Relaxed structures: CdHg2S3

One point defect at a time was put into CdHg2S3: S vacancy (next to 2 Cd and 2 Hg); S vacancy (next to 4 Hg); Hg vacancy. The perfect cell has 30 atoms. Its lattice was held, and the atoms relaxed.

CdHg2S3 (I-4m2), relaxed in r2SCAN:
{"group": "I-4m2", "cell": {"a": 4.187, "c": 17.676}, "sites": [["Cd", "2a", 0, 0, 0], ["Hg", "4e", 0, 0, 0.3339], ["S", "2c", 0, 0.5, 0.25], ["S", "4f", 0, 0.5, 0.5819]]}

A neutral S vacancy (next to 2 Cd and 2 Hg) in CdHg2S3 (I-4m2), 30-atom cell, relaxed in r2SCAN:
29
Lattice="4.1866 8.3731 0 8.3731 -4.1866 0 2.0933 -6.2798 -8.8379" pbc="T T T"
Cd 10.052 -6.274 -8.65
Cd 6.694 -2.099 -8.65
S 10.466 0 -7.488
S 10.482 -8.408 -7.43
S 6.294 -4.211 -7.408
S 10.452 -4.162 -7.408
S 6.264 0.035 -7.43
Hg 8.385 0.015 -5.902
Hg 12.548 -0.015 -5.902
Hg 4.192 -4.227 -5.849
Hg 8.373 -4.187 -5.766
Hg 4.181 0.04 -5.849
S 8.278 -6.316 -4.393
S 4.187 -2.093 -4.427
S 8.468 -2.058 -4.393
S 4.079 2.123 -4.389
S 8.481 2.063 -4.389
Hg 6.28 2.093 -3.155
Hg 6.352 -2.333 -3.028
Hg 2.021 -1.854 -3.028
Hg 10.456 -1.368 -2.528
Hg 10.477 1.368 -2.528
S 6.242 -0.07 -1.595
S 2.08 0.305 -1.578
S 10.48 3.881 -1.578
S 6.318 4.257 -1.595
Cd 8.373 -4.187 -0.131
Cd 4.146 0.003 -0.118
Cd 8.414 4.183 -0.118

A neutral S vacancy (next to 2 Cd and 2 Hg) in CdHg2S3 (I-4m2), 30-atom cell, relaxed in PBEsol:
29
Lattice="4.1492 8.2984 0 8.2984 -4.1492 0 2.0746 -6.2238 -8.7613" pbc="T T T"
Cd 9.988 -6.22 -8.59
Cd 6.609 -2.078 -8.59
S 10.392 -8.336 -7.363
S 6.204 0.037 -7.363
S 10.373 0 -7.408
S 6.235 -4.172 -7.337
S 10.362 -4.126 -7.337
Hg 8.301 0.004 -5.855
Hg 12.445 -0.004 -5.855
Hg 4.154 -4.187 -5.796
Hg 4.144 0.038 -5.796
Hg 8.298 -4.149 -5.734
S 4.149 -2.075 -4.383
S 8.396 2.039 -4.35
S 4.052 2.111 -4.35
S 8.207 -6.255 -4.349
S 8.39 -2.044 -4.349
Hg 6.224 2.075 -3.086
Hg 6.288 -2.304 -2.984
Hg 2.01 -1.845 -2.984
Hg 10.367 -1.37 -2.558
Hg 10.378 1.37 -2.558
S 6.181 -0.07 -1.577
S 2.065 0.3 -1.565
S 10.383 3.849 -1.565
S 6.267 4.219 -1.577
Cd 8.298 -4.149 -0.133
Cd 4.105 0.001 -0.105
Cd 8.342 4.148 -0.105

A neutral S vacancy (next to 4 Hg) in CdHg2S3 (I-4m2), 30-atom cell, relaxed in r2SCAN:
29
Lattice="4.1866 8.3731 0 8.3731 -4.1866 0 2.0933 -6.2798 -8.8379" pbc="T T T"
Cd 6.26 -6.253 -8.803
Cd 10.454 -6.296 -8.803
Cd 6.262 -2.097 -8.804
Cd 14.639 -2.079 -8.804
Cd 10.45 -2.088 -8.732
S 6.264 0.005 -7.36
S 10.333 -8.366 -7.345
S 6.38 -4.183 -7.345
S 10.344 -4.206 -7.347
S 10.556 0.029 -7.347
Hg 4.17 -4.181 -6.165
Hg 8.45 -0.24 -6.001
Hg 4.077 0.25 -6.001
Hg 8.361 -4.92 -5.46
Hg 12.539 0.743 -5.46
S 4.209 -2.011 -4.554
S 8.319 2.021 -4.554
S 8.372 -2.403 -4.529
S 4.155 2.413 -4.529
Hg 10.45 -2.088 -3.063
Hg 6.33 -2.026 -3.067
Hg 6.197 2.036 -3.067
Hg 2.593 -2.131 -2.696
Hg 9.934 2.141 -2.696
S 2.076 0.03 -1.472
S 6.264 0.005 -1.495
S 10.451 -0.019 -1.472
S 6.277 4.153 -1.448
S 10.437 4.23 -1.448

A neutral S vacancy (next to 4 Hg) in CdHg2S3 (I-4m2), 30-atom cell, relaxed in PBEsol:
29
Lattice="4.1492 8.2984 0 8.2984 -4.1492 0 2.0746 -6.2238 -8.7613" pbc="T T T"
Cd 6.201 -6.2 -8.731
Cd 10.363 -6.238 -8.731
Cd 6.206 -2.08 -8.725
Cd 10.357 -2.069 -8.658
Cd 6.209 2.09 -8.725
S 10.253 -8.288 -7.28
S 10.26 -4.169 -7.28
S 6.312 -4.149 -7.28
S 6.208 0.005 -7.298
S 10.454 0.03 -7.28
Hg 4.133 -4.144 -6.05
Hg 8.361 -0.225 -5.928
Hg 4.054 0.235 -5.928
Hg 8.284 -4.862 -5.484
Hg 12.43 0.723 -5.484
S 8.29 -2.376 -4.496
S 4.176 -1.997 -4.506
S 8.24 2.007 -4.506
S 4.125 2.386 -4.496
Hg 10.357 -2.069 -3.057
Hg 6.275 -2.022 -3.02
Hg 6.14 2.033 -3.02
Hg 2.552 -2.094 -2.667
Hg 9.863 2.104 -2.667
S 2.054 0.043 -1.461
S 6.208 0.005 -1.479
S 10.361 -0.033 -1.461
S 6.221 4.118 -1.434
S 10.344 4.191 -1.434

A neutral Hg vacancy in CdHg2S3 (I-4m2), 30-atom cell, spin-polarized, relaxed in r2SCAN:
29
Lattice="4.1866 8.3731 0 8.3731 -4.1866 0 2.0933 -6.2798 -8.8379" pbc="T T T"
Cd 6.283 -6.338 -8.785
Cd 10.466 -6.329 -8.785
Cd 2.091 -6.222 -8.785
Cd 6.28 -2.093 -8.828
Cd 10.466 -2.044 -8.785
S 6.288 -4.191 -7.359
S 10.466 -4.187 -7.369
S 6.272 0.004 -7.359
S 10.339 -8.369 -7.322
S 10.594 -0.004 -7.322
Hg 4.078 -4.214 -6.013
Hg 8.482 0.028 -6.013
Hg 8.391 -4.248 -5.791
Hg 4.169 0.062 -5.791
S 8.376 -6.412 -4.513
S 4.184 2.226 -4.513
S 4.176 -2.113 -4.413
S 8.384 -2.074 -4.413
S 8.373 2.093 -4.414
Hg 1.982 -2.089 -2.981
Hg 10.577 -2.097 -2.981
Hg 6.188 2.091 -3.015
Hg 10.558 2.095 -3.015
Hg 6.28 -2.093 -2.928
S 2.093 0 -1.451
S 6.277 0.021 -1.456
S 10.456 0.002 -1.45
S 6.29 4.184 -1.45
S 10.469 4.165 -1.456

A neutral Hg vacancy in CdHg2S3 (I-4m2), 30-atom cell, spin-polarized, relaxed in PBEsol:
29
Lattice="4.1492 8.2984 0 8.2984 -4.1492 0 2.0746 -6.2238 -8.7613" pbc="T T T"
Cd 6.224 -2.075 -8.756
Cd 10.373 -10.306 -8.707
Cd 6.223 -6.291 -8.707
Cd 10.375 -6.283 -8.707
Cd 10.371 -2.016 -8.707
S 6.23 -4.155 -7.297
S 10.373 -4.149 -7.309
S 6.218 0.006 -7.297
S 10.231 -8.294 -7.239
S 10.515 -0.004 -7.239
Hg 4.046 -4.17 -5.953
Hg 8.402 0.021 -5.953
Hg 8.314 -4.217 -5.752
Hg 4.134 0.068 -5.752
S 8.298 -6.365 -4.48
S 4.15 2.215 -4.48
S 4.137 -2.089 -4.378
S 8.31 -2.06 -4.378
S 8.298 2.075 -4.378
Hg 1.966 -2.064 -2.96
Hg 10.482 -2.085 -2.96
Hg 6.136 2.072 -2.983
Hg 10.46 2.077 -2.983
Hg 6.224 -2.075 -2.905
S 2.075 0 -1.44
S 6.221 0.02 -1.444
S 10.362 -0.001 -1.442
S 10.376 4.13 -1.444
S 6.235 4.15 -1.442
